Magnetic moments of Ti2Mn6AgO13 (R-3)

The starting structure is that of NaTi8O13 (R-3), with the Ti on one of its sites replaced by Mn, and Na replaced by Ag.

Method
VASP relaxed the atoms and the lattice in PBE+U, with PBE PAW potentials (O, Ti_pv, Mn_pv, Ag), a 520 eV cutoff, Gaussian smearing of 0.05 eV, U = 3.9 eV on Mn d and 4×4×4 k-points along the computed cell's own vectors. r2SCAN was run once at that geometry, with no U, from the same starting spins. The spins are collinear and spin–orbit coupling is left out, so no moment has an orbital part. An atom's moment is the part within a sphere round it, so the atoms' moments needn't add up to the cell's. In a test, such moments on V to Ni lay typically 0.2 to 0.4 μB from measured ordered moments. In a test, a search of spin orders like the one below ended with antiparallel spins for three in four known antiferromagnets, and with parallel ones for seven in eight ferromagnets.

Computing times, on virtual CPUs of a shared server
Method | k-points | Work | Runs | Total CPU time
PBE+U (VASP) | 4×4×4 | 1 cell of 22 atoms, relaxed | 5 | 2.8 h
r2SCAN (VASP) | 4×4×4 | 1 cell of 22 atoms, fixed geometry | 1 | 51 min
A total includes any relaxation, mostly from another method's geometry, and further runs for band edges, spin states, other properties or references, whose cells and meshes can differ.

In a metal, r2SCAN tends to overstate moments. The PBE+U formation energy is against the pure elements, each relaxed by the same method but with no U on Mn. It includes the fitted corrections of Wang et al. (2021) that the Materials Project uses: −0.687 eV for each O and −1.668 eV for each Mn. In a test on known compounds, such values lay typically 0.05 eV per atom from measured enthalpies, and over 0.18 in one case of ten. It doesn't show whether the crystal is stable against other compounds.

Structure
The crystal is trigonal (R-3). Its 22-atom cell in fractional coordinates:
a, b, c = 6.61, 6.61, 6.61 Å; α, β, γ = 73.04°, 73.04°, 73.04°
O 0 0 0
O 0.2038 0.2174 0.5744
O 0.5744 0.2038 0.2174
O 0.2174 0.5744 0.2038
O 0.7962 0.7826 0.4256
O 0.4256 0.7962 0.7826
O 0.7826 0.4256 0.7962
O 0.3463 0.206 0.9551
O 0.9551 0.3463 0.206
O 0.206 0.9551 0.3463
O 0.6537 0.794 0.0449
O 0.0449 0.6537 0.794
O 0.794 0.0449 0.6537
Ti 0.2701 0.2701 0.2701
Ti 0.7299 0.7299 0.7299
Mn 0.6732 0.1415 0.9256
Mn 0.9256 0.6732 0.1415
Mn 0.1415 0.9256 0.6732
Mn 0.3268 0.8585 0.0744
Mn 0.0744 0.3268 0.8585
Mn 0.8585 0.0744 0.3268
Ag 0.5 0.5 0.5

Spin moments in μB, in the same order of atoms:
PBE+U: 0.04 −0.05 −0.05 −0.05 −0.05 −0.05 −0.05 −0.05 −0.05 −0.05 −0.05 −0.05 −0.05 0.14 0.14 4.08 4.08 4.08 4.08 4.08 4.08 0.02
r2SCAN: 0.12 0.00 0.00 0.00 0.00 0.00 0.00 0.01 0.01 0.01 0.01 0.01 0.01 0.17 0.17 3.93 3.93 3.93 3.93 3.93 3.93 0.02

Results
Property | Method and value
Net spin moment of the 22-atom cell | PBE+U gives 25.00 μB, r2SCAN gives 24.98 μB
Formation energy | PBE+U gives −2.247 eV/atom
Volume | PBE+U gives 11.70 Å³ per atom

In PBE+U the state given has parallel spins, and no gap or one of under 0.1 eV. Its spins started with sizes of 0.6 μB on Ti and 5 μB on Mn. The crystal was first relaxed from a start with parallel spins, and two other patterns of signs were then tried at that geometry. The first state is the one given. The nearest other had antiparallel spins that don't cancel, with a net moment of 17.00 μB for this cell, and lay 44 meV per atom of Mn above it. An order that wasn't tried may lie lower. The relaxation kept the symmetry of the atoms and their starting spins. Any distortions of under 0.02 Å were then averaged out.